Dy4NiGa12 (Im-3m)

The starting structure is Materials Project mp-1189966.

Method
VASP relaxed the atoms and the lattice in PBE, with PBE PAW potentials (Ni_pv, Ga_d, Dy_3), a 520 eV cutoff, Gaussian smearing of 0.1 eV and 5×5×5 k-points along the computed cell's own vectors. The spins are collinear and spin–orbit coupling is left out, so no moment has an orbital part. An atom's moment is the part within a sphere round it, so the atoms' moments needn't add up to the cell's.

Computing times, on virtual CPUs of a shared server
Method | k-points | Work | Runs | Total CPU time
PBE (VASP) | 5×5×5 | 1 cell of 17 atoms, relaxed | 2 | 34 min
A total includes any relaxation, mostly from another method's geometry, and further runs for band edges, spin states, other properties or references, whose cells and meshes can differ.

The 4f electrons of Dy are frozen in the core, as in Dy³⁺, so no computed moment includes theirs. By Hund's rules the free ion has 10 μB, from spin and orbit together, and a crystal's field can lower that. The PBE formation energy is against the pure elements, each relaxed by the same method, and has no fitted corrections. In a test on known compounds, such values lay typically 0.05 eV per atom from measured enthalpies, and over 0.18 in one case of ten. It doesn't show whether the crystal is stable against other compounds.

Results
Net spin moment of the 17-atom cell, without the 4f electrons of Dy: PBE gives 0.00 μB
Formation energy: PBE gives −0.565 eV/atom
Volume: PBE gives 18.63 Å³ per atom

In PBE the state given has no atom with a moment of 0.1 μB or more, and no gap or one of under 0.1 eV. Its spins started with sizes of 1.5 μB on Ni. The crystal was relaxed from a start with parallel spins. No antiparallel start was tried, and one might keep its moments. The relaxation kept the symmetry of the atoms and their starting spins. Any distortions of under 0.02 Å were then averaged out.

Structure
The crystal is cubic, Im-3m (No. 229), with a = 8.589 Å. These and the sites are of the conventional cell, and the computed one has 17 atoms.

Element | Site | Position | Spin moment in PBE, without the 4f electrons of Dy (μB)
Ni | 2a | 0, 0, 0 | 0.00
Ga | 12d | 0, 1/4, 1/2 | 0.00
Ga | 12e | 0, 0, 0.2868 | 0.00
Dy | 8c | 1/4, 1/4, 1/4 | 0.00